Relaxed structures: IrMn

A uniaxial stress strained IrMn along [001]. Positive strain is tensile. The atoms and the rest of the lattice relaxed, so that the only stress is the imposed one.

IrMn (P4/mmm), +0.75% uniaxial strain along [001], spin-polarized, relaxed in r2SCAN:
{"group": "P4/mmm", "cell": {"a": 2.755, "c": 3.609}, "sites": [["Ir", "1d", 0.5, 0.5, 0.5], ["Mn", "1a", 0, 0, 0]]}

IrMn (P4/mmm), +0.75% uniaxial strain along [001], spin-polarized, relaxed in PBEsol:
{"group": "P4/mmm", "cell": {"a": 2.653, "c": 3.601}, "sites": [["Ir", "1d", 0.5, 0.5, 0.5], ["Mn", "1a", 0, 0, 0]]}

IrMn (P4/mmm), +0.75% uniaxial strain along [001], spin-polarized, relaxed in HSE06:
{"group": "P4/mmm", "cell": {"a": 2.786, "c": 3.734}, "sites": [["Ir", "1d", 0.5, 0.5, 0.5], ["Mn", "1a", 0, 0, 0]]}

IrMn (P4/mmm), +1.5% uniaxial strain along [001], spin-polarized, relaxed in r2SCAN:
{"group": "P4/mmm", "cell": {"a": 2.748, "c": 3.636}, "sites": [["Ir", "1d", 0.5, 0.5, 0.5], ["Mn", "1a", 0, 0, 0]]}

IrMn (P4/mmm), +1.5% uniaxial strain along [001], spin-polarized, relaxed in PBEsol:
{"group": "P4/mmm", "cell": {"a": 2.647, "c": 3.628}, "sites": [["Ir", "1d", 0.5, 0.5, 0.5], ["Mn", "1a", 0, 0, 0]]}

IrMn (P4/mmm), +1.5% uniaxial strain along [001], spin-polarized, relaxed in HSE06:
{"group": "P4/mmm", "cell": {"a": 2.779, "c": 3.762}, "sites": [["Ir", "1d", 0.5, 0.5, 0.5], ["Mn", "1a", 0, 0, 0]]}

IrMn (P4/mmm), +2.25% uniaxial strain along [001], spin-polarized, relaxed in r2SCAN:
{"group": "P4/mmm", "cell": {"a": 2.742, "c": 3.663}, "sites": [["Ir", "1d", 0.5, 0.5, 0.5], ["Mn", "1a", 0, 0, 0]]}

IrMn (P4/mmm), +2.25% uniaxial strain along [001], spin-polarized, relaxed in PBEsol:
{"group": "P4/mmm", "cell": {"a": 2.642, "c": 3.655}, "sites": [["Ir", "1d", 0.5, 0.5, 0.5], ["Mn", "1a", 0, 0, 0]]}

IrMn (P4/mmm), +2.25% uniaxial strain along [001], spin-polarized, relaxed in HSE06:
{"group": "P4/mmm", "cell": {"a": 2.772, "c": 3.789}, "sites": [["Ir", "1d", 0.5, 0.5, 0.5], ["Mn", "1a", 0, 0, 0]]}

IrMn (P4/mmm), +2.25% uniaxial strain along [001], other dimensions held, spin-polarized, relaxed in r2SCAN:
{"group": "P4/mmm", "cell": {"a": 2.762, "c": 3.663}, "sites": [["Ir", "1d", 0.5, 0.5, 0.5], ["Mn", "1a", 0, 0, 0]]}

IrMn (P4/mmm), +2.25% uniaxial strain along [001], other dimensions held, spin-polarized, relaxed in PBEsol:
{"group": "P4/mmm", "cell": {"a": 2.659, "c": 3.655}, "sites": [["Ir", "1d", 0.5, 0.5, 0.5], ["Mn", "1a", 0, 0, 0]]}

IrMn (P4/mmm), +2.25% uniaxial strain along [001], other dimensions held, spin-polarized, relaxed in HSE06 (doubtful):
{"group": "P4/mmm", "cell": {"a": 2.796, "c": 3.789}, "sites": [["Ir", "1d", 0.5, 0.5, 0.5], ["Mn", "1a", 0, 0, 0]]}
